Crystal record: TlIn2P3 (P3m1)

The starting structure is that of InP (F-43m), with 1/3 of the In replaced by Tl in one ordered arrangement.

Method
The geometry is from PBEsol (our DFT code, 420 eV cutoff) under symmetry constraints. Single-point runs followed with the hybrid PBE0 (PySCF) and r2SCAN (VASP). Values from the machine-learned potential SevenNet-l3i5 follow a separate relaxation.

Computing times, on virtual CPUs of a shared Intel Xeon (Granite Rapids) server
Method | k-points | One run
PBEsol (our DFT code) | 7×7×3 | 28 s on 1 CPU
r2SCAN (VASP) | 7×7×3 | not given
PBE0 (PySCF) | 4×4×2 | not given
SevenNet-l3i5 | n/a | under 1 s on 1 CPU
One run is the wall time to compute the 6-atom cell from scratch, at fixed geometry with those k-points, plus any analysis of its bands, orbitals and charges, which differs between methods.

Spin-orbit coupling is left out of the properties listed below, though the crystal holds Tl. The formation energy's elemental references include orthorhombic P.

Structure
The crystal is trigonal (P3m1). Its primitive cell in POSCAR format:
TlIn2P3
1.0
3.627 0 -2.094
-3.627 0 -2.094
0 10.2553 0
P In Tl
3 2 1
Direct
0 0 0.254
0.6667 0.3333 0.5835
0.3333 0.6667 0.9125
0.6667 0.3333 0.3347
0.3333 0.6667 0.6646
0 0 0.0006

Tl has 4 P at 2.58 to 2.60 Å; In has 4 P at 2.54 to 2.56 Å.

Properties
Property | Method and value
Band gap (eV) | PBEsol gives 0.00, PBE0 gives 1.22, r2SCAN gives 0.31
Formation energy (eV/atom) | PBEsol gives −0.065, SevenNet-l3i5 gives −0.076
Volume per atom (Å³) | PBEsol gives 25.96, SevenNet-l3i5 gives 26.90
Bulk modulus (GPa) | PBEsol gives 62, SevenNet-l3i5 gives 50
Harmonic-mean electron mass (m_e) | r2SCAN gives 0.027
Harmonic-mean hole mass (m_e) | r2SCAN gives 0.07
Highest TO phonon at Γ (cm⁻¹) | PBEsol gives 321, SevenNet-l3i5 gives 327

It has no band gap in PBEsol.

Stability
At 0 K, PBEsol finds no imaginary vibration at the zone centre.